Relaxed structures: Ag2Al2STe3

The S and Te atoms of Ag2Al2STe3 were arranged in different patterns on the sites that they share. All patterns used one cell of 16 atoms with 8 of these sites, and the atoms and the lattice relaxed.

Ag2Al2STe3 (P1), relaxed in HSE06 (VASP):
16
Lattice="-6.4917 -3.1449 0.0895 -3.8032 3.145 -5.4663 2.689 -6.2908 -5.5566" pbc="T T T"
Ag -3.027 -3.164 -10.142
Te -5.09 -4.911 -9.473
Al -7.121 -3.406 -8.81
S -2.459 -1.462 -8.245
Al -4.288 -6.551 -7.59
Al -4.288 -0.261 -7.589
Te 0.173 -4.911 -7.017
Te -6.319 -1.766 -6.927
Ag -1.889 -3.163 -6.348
Te -3.803 -5.084 -5.467
Te -3.803 1.206 -5.467
Ag -5.716 -3.163 -4.585
Te -1.287 -1.766 -4.006
Al -3.318 -0.26 -3.344
S -5.148 -1.462 -2.689
Ag -4.578 -3.163 -0.792

Ag2Al2STe3 (P1), relaxed in r2SCAN (VASP):
16
Lattice="-6.4942 -3.1387 0.0874 -3.8059 3.1382 -5.4476 2.6886 -6.2785 -5.5367" pbc="T T T"
Ag -3.029 -3.164 -10.068
Te -5.099 -4.913 -9.463
Al -7.119 -3.397 -8.782
S -2.461 -1.453 -8.216
Al -4.296 -6.537 -7.563
Al -4.297 -0.259 -7.562
Te 0.176 -4.912 -6.97
Te -6.319 -1.773 -6.882
Ag -1.895 -3.165 -6.364
Te -3.807 -5.052 -5.449
Te -3.807 1.225 -5.448
Ag -5.718 -3.164 -4.532
Te -1.293 -1.773 -4.015
Al -3.314 -0.258 -3.334
S -5.149 -1.452 -2.68
Ag -4.584 -3.164 -0.828

Ag2Al2STe3 (P1), P1 order with 50% unlike pairs, relaxed in HSE06 (VASP):
16
Lattice="-6.5627 -2.9986 0.2217 -3.8193 3.177 -5.4429 2.9123 -6.1758 -5.5825" pbc="T T T"
Te -4.991 -4.645 -9.313
Al -6.89 -2.965 -8.627
Te -2.36 -1.472 -8.185
Al -4.41 -6.325 -7.38
Al -4.494 -0.15 -7.421
S 0.415 -4.735 -7.131
S -6.232 -1.558 -6.951
Ag -1.568 -3.293 -6.22
Ag -8.215 -0.115 -6.039
Te -3.73 -4.821 -5.353
Te -3.815 1.355 -5.394
Ag 0.868 -6.175 -4.996
Ag -5.779 -2.998 -4.815
Te -1.256 -1.646 -3.911
Al -3.155 0.033 -3.225
Te -5.188 -1.472 -2.561

Ag2Al2STe3 (P1), P1 order with 50% unlike pairs, relaxed in PBEsol (GPAW):
16
Lattice="-6.5537 -2.963 0.1486 -3.8596 3.111 -5.3852 2.8374 -6.0751 -5.4654" pbc="T T T"
Te -5.054 -4.591 -9.272
Al -6.978 -2.946 -8.553
Te -2.436 -1.521 -8.064
Al -4.482 -6.234 -7.299
Al -4.554 -0.159 -7.333
S 0.31 -4.664 -6.965
S -6.315 -1.553 -6.85
Ag -1.617 -3.276 -6.126
Ag -8.242 -0.165 -6.011
Te -3.795 -4.695 -5.303
Te -3.867 1.379 -5.337
Ag 0.784 -6.053 -4.918
Ag -5.841 -2.941 -4.803
Te -1.266 -1.627 -3.921
Al -3.19 0.018 -3.202
Te -5.202 -1.52 -2.565

Ag2Al2STe3 (P1), P1 order with 50% unlike pairs, relaxed in r2SCAN (VASP):
16
Lattice="-6.5587 -2.9957 0.2147 -3.8144 3.1567 -5.4305 2.8972 -6.153 -5.5716" pbc="T T T"
Te -4.987 -4.641 -9.319
Al -6.894 -2.973 -8.616
Te -2.357 -1.493 -8.153
Al -4.412 -6.308 -7.37
Al -4.488 -0.155 -7.406
S 0.407 -4.721 -7.122
S -6.228 -1.564 -6.944
Ag -1.559 -3.323 -6.195
Ag -8.194 -0.166 -6.017
Te -3.83 1.361 -5.379
Te -3.753 -4.792 -5.342
Ag 0.832 -6.12 -4.992
Ag -5.803 -2.963 -4.814
Te -1.25 -1.645 -3.925
Al -3.157 0.023 -3.222
Te -5.177 -1.493 -2.544

Ag2Al2STe3 (P1), P1 order with 42% unlike pairs, relaxed in PBEsol (GPAW):
16
Lattice="-6.5558 -3.0895 0.0884 -3.8061 3.0175 -5.3927 2.6794 -6.1056 -5.5135" pbc="T T T"
Ag -3.351 -3.459 -10.15
S -5.195 -4.908 -9.324
Al -6.892 -3.438 -8.812
Te -2.458 -1.723 -8.225
Al -4.403 -6.28 -7.622
Al -4.407 -0.192 -7.445
Te 0.217 -4.788 -6.929
Te -6.421 -1.737 -6.828
Ag -1.827 -3.233 -6.073
Te -3.847 -4.916 -5.424
Te -3.794 1.302 -5.402
Ag -5.718 -3.056 -4.514
Te -1.268 -1.621 -3.992
Al -3.359 -0.211 -3.323
S -5.205 -1.412 -2.652
Ag -4.602 -2.95 -0.707

Ag2Al2STe3 (P1), P1 order with 42% unlike pairs, relaxed in r2SCAN (VASP):
16
Lattice="-6.559 -3.1449 0.1372 -3.7635 3.0611 -5.4372 2.7147 -6.2028 -5.6102" pbc="T T T"
Ag -3.283 -3.486 -10.277
S -5.136 -4.979 -9.364
Al -6.826 -3.514 -8.873
Te -2.397 -1.72 -8.304
Al -4.345 -6.374 -7.7
Al -4.358 -0.208 -7.51
Te 0.286 -4.85 -7.077
Te -6.35 -1.789 -6.907
Ag -1.784 -3.296 -6.129
Te -3.795 -5.058 -5.471
Te -3.767 1.277 -5.449
Ag -5.685 -3.139 -4.531
Te -1.269 -1.661 -3.996
Al -3.341 -0.205 -3.345
S -5.188 -1.378 -2.667
Ag -4.607 -3.011 -0.699
